Crystal record: PbCu3O2Se2 (Fmm2)

This crystal was modelled from SnCu3S2Se2 (Fmm2) by replacing Sn by Pb, then replacing S by O.

The geometry is from r2SCAN (our DFT code, 500 eV cutoff) under symmetry constraints. Values from the hybrid HSE06 (our DFT code), PBEsol (our DFT code) and the machine-learned potential SevenNet-l3i5 follow a separate relaxation.

Computing times, on virtual CPUs of a shared AMD EPYC server
Method | k-points | One run
r2SCAN (our DFT code) | 7×7×7 | 1.8 min on 1 CPU
PBEsol (our DFT code) | 7×7×7 | 67 s on 1 CPU
rMS-RPBEl (VASP) | 7×7×7 | not given
r2SCAN (our DFT code, second run) | 7×7×7 | 66 s on 1 CPU
HSE06 (our DFT code) | 6×6×6 | 2.3 min on 6 CPUs
SevenNet-l3i5 | n/a | under 1 s on 1 CPU
One run is the wall time to compute the 8-atom cell from scratch, at fixed geometry with those k-points, plus any analysis of its bands, orbitals and charges, which differs between methods.

An atom moved by 1.4 Å as the cell relaxed, so its bonds may not be those that it was built with. The cell's proportions changed by 42% as it relaxed. A machine-learned potential finds that this structure, once disturbed, distorts and gains at least 15 meV per atom. HSE06 tends to make a metal's bands too wide and its moments too large, so a GGA is often nearer to measurement. The density of states is a broadened average over interpolated bands, and can be 20% or more from the value at the Fermi level itself.

The crystal is orthorhombic (Fmm2). Its primitive cell in POSCAR format:
PbCu3O2Se2
1.0
0 3.2767 6.8225
3.4377 0 6.8225
3.4377 3.2767 0
O Cu Se Pb
2 3 2 1
Direct
0.1452 0.6206 0.8548
0.6206 0.1452 0.3794
0.8935 0.8935 0.1065
0.293 0.293 0.207
0.793 0.793 0.707
0.3594 0.9972 0.0028
0.9972 0.3594 0.6406
0.4933 0.4933 0.5067

Formation energy (eV/atom): r2SCAN gives −0.448, HSE06 gives −0.378, PBEsol gives −0.360, SevenNet-l3i5 gives −0.374
Volume per atom (Å³): r2SCAN gives 19.21, HSE06 gives 19.69, PBEsol gives 18.56, SevenNet-l3i5 gives 19.38
Density of states at E_F (states/eV per atom): r2SCAN gives 0.30, HSE06 gives 0.18, PBEsol gives 0.32
Highest phonon at Γ (cm⁻¹): PBEsol gives 631, SevenNet-l3i5 gives 613

It has no band gap in r2SCAN, and the states at the Fermi level are mainly Cu d and Se p. It has none in HSE06 either.

At 0 K, PBEsol finds a vibration that is very soft or unstable.